Relaxed structures: Pt2SSeTe2

Superlattices of Pt2SSeTe2 and Sn2SSeTe2 were built with (0001) interfaces. Each has n planes of Pt and then n of Sn, and n was varied. Each stands free: its atoms and lattice relaxed, so the two kinds of layer share one in-plane lattice. The two pure crystals are given unstrained, in the same structure.

Pt2SSeTe2 (P3m1), relaxed in PBE+D3(BJ) (GPAW):
{"group": "P3m1", "cell": {"a": 3.886, "c": 9.684}, "sites": [["Pt", "1c", "2/3", "1/3", 0.022], ["Pt", "1c", "2/3", "1/3", 0.4822], ["S", "1a", 0, 0, 0.1401], ["Se", "1b", "1/3", "2/3", 0.3502], ["Te", "1a", 0, 0, 0.624], ["Te", "1b", "1/3", "2/3", 0.8814]]}

SnPtSSeTe2 (P3m1), 2 + 2 superlattice, relaxed in PBE+D3(BJ) (GPAW):
{"group": "P3m1", "cell": {"a": 3.919, "c": 21.51}, "sites": [["Pt", "1c", "2/3", "1/3", 0.5222], ["Pt", "1c", "2/3", "1/3", 0.7289], ["S", "1a", 0, 0, 0.0652], ["S", "1a", 0, 0, 0.5735], ["Se", "1b", "1/3", "2/3", 0.1809], ["Se", "1b", "1/3", "2/3", 0.6711], ["Sn", "1c", "2/3", "1/3", 0.2533], ["Sn", "1c", "2/3", "1/3", 0.9997], ["Te", "1a", 0, 0, 0.3416], ["Te", "1a", 0, 0, 0.7925], ["Te", "1b", "1/3", "2/3", 0.4589], ["Te", "1b", "1/3", "2/3", 0.9124]]}

Sn2SSeTe2 (P3m1), relaxed in PBE+D3(BJ) (GPAW):
{"group": "P3m1", "cell": {"a": 3.901, "c": 12.184}, "sites": [["S", "1a", 0, 0, 0.1418], ["Se", "1b", "1/3", "2/3", 0.3495], ["Sn", "1c", "2/3", "1/3", 0.0251], ["Sn", "1c", "2/3", "1/3", 0.4785], ["Te", "1a", 0, 0, 0.6347], ["Te", "1b", "1/3", "2/3", 0.8704]]}
